Relaxed structures: CoSbS

Biaxial strain was applied to CoSbS in the (100) plane. Positive strain is tensile. The atoms and the rest of the lattice relaxed, so that the only stress is the imposed one.

CoSbS (Pmn21), relaxed in optB88-vdW (VASP):
{"group": "Pmn2_1", "cell": {"a": 3.642, "b": 4.882, "c": 5.866}, "sites": [["Co", "2a", 0, 0.2818, 0.9995], ["S", "2a", 0, 0.4581, 0.6368], ["Sb", "2a", 0, 0.0353, 0.3714]]}

CoSbS (Pmn21), -1% biaxial strain in the (100) plane, relaxed in PBEsol (GPAW):
{"group": "Pmn2_1", "cell": {"a": 3.611, "b": 4.739, "c": 5.697}, "sites": [["Co", "2a", 0, 0.2861, 0.9991], ["S", "2a", 0, 0.4627, 0.6369], ["Sb", "2a", 0, 0.0328, 0.3717]]}

CoSbS (Pmn21), -1% biaxial strain in the (100) plane, relaxed in optB88-vdW (VASP):
{"group": "Pmn2_1", "cell": {"a": 3.669, "b": 4.833, "c": 5.808}, "sites": [["Co", "2a", 0, 0.2826, 0.9994], ["S", "2a", 0, 0.4599, 0.6367], ["Sb", "2a", 0, 0.0334, 0.3716]]}

CoSbS (Pmn21), -2% biaxial strain in the (100) plane, relaxed in PBEsol (GPAW):
{"group": "Pmn2_1", "cell": {"a": 3.639, "b": 4.692, "c": 5.64}, "sites": [["Co", "2a", 0, 0.2868, 0.9991], ["S", "2a", 0, 0.4645, 0.6365], ["Sb", "2a", 0, 0.0307, 0.372]]}

CoSbS (Pmn21), -2% biaxial strain in the (100) plane, relaxed in optB88-vdW (VASP):
{"group": "Pmn2_1", "cell": {"a": 3.695, "b": 4.784, "c": 5.749}, "sites": [["Co", "2a", 0, 0.2834, 0.9994], ["S", "2a", 0, 0.4617, 0.6365], ["Sb", "2a", 0, 0.0314, 0.3718]]}

CoSbS (Pmn21), -3% biaxial strain in the (100) plane, relaxed in PBEsol (GPAW):
{"group": "Pmn2_1", "cell": {"a": 3.667, "b": 4.644, "c": 5.582}, "sites": [["Co", "2a", 0, 0.2877, 0.9991], ["S", "2a", 0, 0.4664, 0.6362], ["Sb", "2a", 0, 0.0284, 0.3724]]}

CoSbS (Pmn21), -3% biaxial strain in the (100) plane, relaxed in optB88-vdW (VASP):
{"group": "Pmn2_1", "cell": {"a": 3.723, "b": 4.736, "c": 5.69}, "sites": [["Co", "2a", 0, 0.2842, 0.9993], ["S", "2a", 0, 0.4636, 0.6364], ["Sb", "2a", 0, 0.0293, 0.372]]}

CoSbS (Pmn21), -3% biaxial strain in the (100) plane, relaxed in r2SCAN (VASP):
{"group": "Pmn2_1", "cell": {"a": 3.694, "b": 4.691, "c": 5.639}, "sites": [["Co", "2a", 0, 0.2833, 0.9993], ["S", "2a", 0, 0.4626, 0.6351], ["Sb", "2a", 0, 0.0301, 0.3733]]}

CoSbS (Pmn21), -3% biaxial strain in the (100) plane, other dimensions held, relaxed in PBEsol (GPAW):
{"group": "Pmn2_1", "cell": {"a": 3.583, "b": 4.644, "c": 5.582}, "sites": [["Co", "2a", 0, 0.2884, 0.9992], ["S", "2a", 0, 0.4646, 0.6368], ["Sb", "2a", 0, 0.0314, 0.3717]]}

CoSbS (Pmn21), -3% biaxial strain in the (100) plane, other dimensions held, relaxed in optB88-vdW (VASP):
{"group": "Pmn2_1", "cell": {"a": 3.642, "b": 4.736, "c": 5.69}, "sites": [["Co", "2a", 0, 0.285, 0.9995], ["S", "2a", 0, 0.4621, 0.6368], ["Sb", "2a", 0, 0.0318, 0.3714]]}
